Monoclinic Pd3Au8 from first principles

The starting structure is a calculated one from the Alexandria database (agm005536495).

r2SCAN: meta-GGA DFT (VASP), gave the structure
PBEsol: plane-wave DFT (VASP), relaxed for itself
SevenNet-0: machine-learned potential, relaxed for itself
MS-PBEl: meta-GGA DFT (VASP), at the r2SCAN geometry

Computing times, on virtual CPUs of a shared Intel Xeon server
Method | k-points | One run
r2SCAN (VASP) | 9×9×3 | not given
r2SCAN (GPAW) | 9×9×3 | 8.3 min on 8 CPUs
PBEsol (VASP) | 9×9×3 | not given
MS-PBEl (VASP) | 9×9×3 | not given
LAK (VASP) | 9×9×3 | not given
SevenNet-0 | n/a | under 1 s on 1 CPU
One run is the wall time to compute the 11-atom cell from scratch, at fixed geometry with those k-points, plus any analysis of its bands, orbitals and charges, which differs between methods.

MS-PBEl is a meta-GGA “made simple”, meant for molecules on metals. The density of states is a broadened average over interpolated bands, and can be 20% or more from the value at the Fermi level itself.

data_Pd3Au8
_symmetry_space_group_name_H-M 'C2/m'
_symmetry_Int_Tables_number 12
_cell_length_a 9.045
_cell_length_b 4.077
_cell_length_c 10.391
_cell_angle_alpha 90
_cell_angle_beta 105.42
_cell_angle_gamma 90
loop_
_atom_site_label
_atom_site_fract_x
_atom_site_fract_y
_atom_site_fract_z
Pd1 0 0 0
Pd2 0.0924 0 0.6356
Au1 0.1801 0 0.2733
Au2 0.7265 0 0.0911
Au3 0.3655 0 0.5446
Au4 0.4532 0 0.1825

Method | Formation energy (eV/atom) | Volume per atom (Å³) | Bulk modulus (GPa) | Density of states within 0.4 eV of E_F (states/eV per atom)
r2SCAN | −0.101 | 16.79 | n/a | 0.28
PBEsol | −0.088 | 16.24 | n/a | 0.32
SevenNet-0 | −0.081 | 17.38 | 143 | n/a
MS-PBEl | n/a | n/a | n/a | 0.33

It has no band gap in r2SCAN, and the states at the Fermi level are mainly Pd d and Au d.

At 0 K, SevenNet-0 finds no imaginary vibration in a supercell of 44 atoms.